Relaxed structures: In5P2As3

In In5P2As3, every In atom was replaced by Al or Ga. Each began in the structure of In5P2As3, and the atoms and the lattice relaxed within its symmetry.

In5P2As3 (C2), relaxed in SOGGA (VASP):
{"group": "C2", "cell": {"a": 13.37, "b": 5.983, "c": 9.455, "beta": 134.97}, "sites": [["As", "2a", 0, 0.0003, 0], ["As", "4c", 0.0982, 0.5, 0.7964], ["In", "2b", 0, 0.7648, 0.5], ["In", "4c", 0.1063, 0.2502, 0.3081], ["In", "4c", 0.2022, 0.7423, 0.1063], ["P", "4c", 0.1998, 0.9999, 0.5979]]}

Al5P2As3 (C2), relaxed in SOGGA (VASP):
{"group": "C2", "cell": {"a": 12.478, "b": 5.583, "c": 8.824, "beta": 134.98}, "sites": [["Al", "2b", 0, 0.7653, 0.5], ["Al", "4c", 0.1068, 0.2501, 0.3088], ["Al", "4c", 0.2024, 0.7421, 0.1068], ["As", "2a", 0, 0.0004, 0], ["As", "4c", 0.098, 0.5, 0.7962], ["P", "4c", 0.1997, 0.9999, 0.5978]]}

Ga5P2As3 (C2), relaxed in PBEsol (our DFT code):
{"group": "C2", "cell": {"a": 12.447, "b": 5.569, "c": 8.802, "beta": 134.97}, "sites": [["As", "2a", 0, 0.0001, 0], ["As", "4c", 0.0981, 0.5, 0.7963], ["Ga", "2b", 0, 0.7658, 0.5], ["Ga", "4c", 0.107, 0.2502, 0.309], ["Ga", "4c", 0.2024, 0.7418, 0.107], ["P", "4c", 0.1997, 0, 0.5978]]}

Ga5P2As3 (C2), relaxed in SOGGA (VASP):
{"group": "C2", "cell": {"a": 12.401, "b": 5.549, "c": 8.77, "beta": 134.97}, "sites": [["As", "2a", 0, 0.0002, 0], ["As", "4c", 0.098, 0.5, 0.7961], ["Ga", "2b", 0, 0.7666, 0.5], ["Ga", "4c", 0.1072, 0.2502, 0.3094], ["Ga", "4c", 0.2025, 0.7414, 0.1073], ["P", "4c", 0.1997, 0, 0.5977]]}

Ga5P2As3 (C2), held on the lattice of In5P2As3, relaxed in r2SCAN (our DFT code):
{"group": "C2", "cell": {"a": 13.471, "b": 6.027, "c": 9.526, "beta": 134.98}, "sites": [["As", "2a", 0, 0.9991, 0], ["As", "4c", 0.0984, 0.5, 0.7973], ["Ga", "2b", 0, 0.7637, 0.5], ["Ga", "4c", 0.1065, 0.2502, 0.309], ["Ga", "4c", 0.2021, 0.7428, 0.1069], ["P", "4c", 0.1997, 0.0006, 0.5981]]}

Ga5P2As3 (C2), held on the lattice of In5P2As3, relaxed in PBEsol (our DFT code):
{"group": "C2", "cell": {"a": 13.413, "b": 6.004, "c": 9.486, "beta": 134.96}, "sites": [["As", "2a", 0, 0.9992, 0], ["As", "4c", 0.0984, 0.5001, 0.7971], ["Ga", "2b", 0, 0.7644, 0.5], ["Ga", "4c", 0.1068, 0.2502, 0.3094], ["Ga", "4c", 0.2022, 0.7424, 0.1072], ["P", "4c", 0.1996, 0.0006, 0.598]]}

Ga5P2As3 (C2), held on the lattice of In5P2As3, relaxed in SOGGA (VASP):
{"group": "C2", "cell": {"a": 13.37, "b": 5.983, "c": 9.455, "beta": 134.97}, "sites": [["As", "2a", 0, 0.9992, 0], ["As", "4c", 0.0983, 0.5001, 0.797], ["Ga", "2b", 0, 0.7647, 0.5], ["Ga", "4c", 0.1069, 0.2502, 0.3096], ["Ga", "4c", 0.2023, 0.7422, 0.1074], ["P", "4c", 0.1996, 0.0005, 0.5979]]}
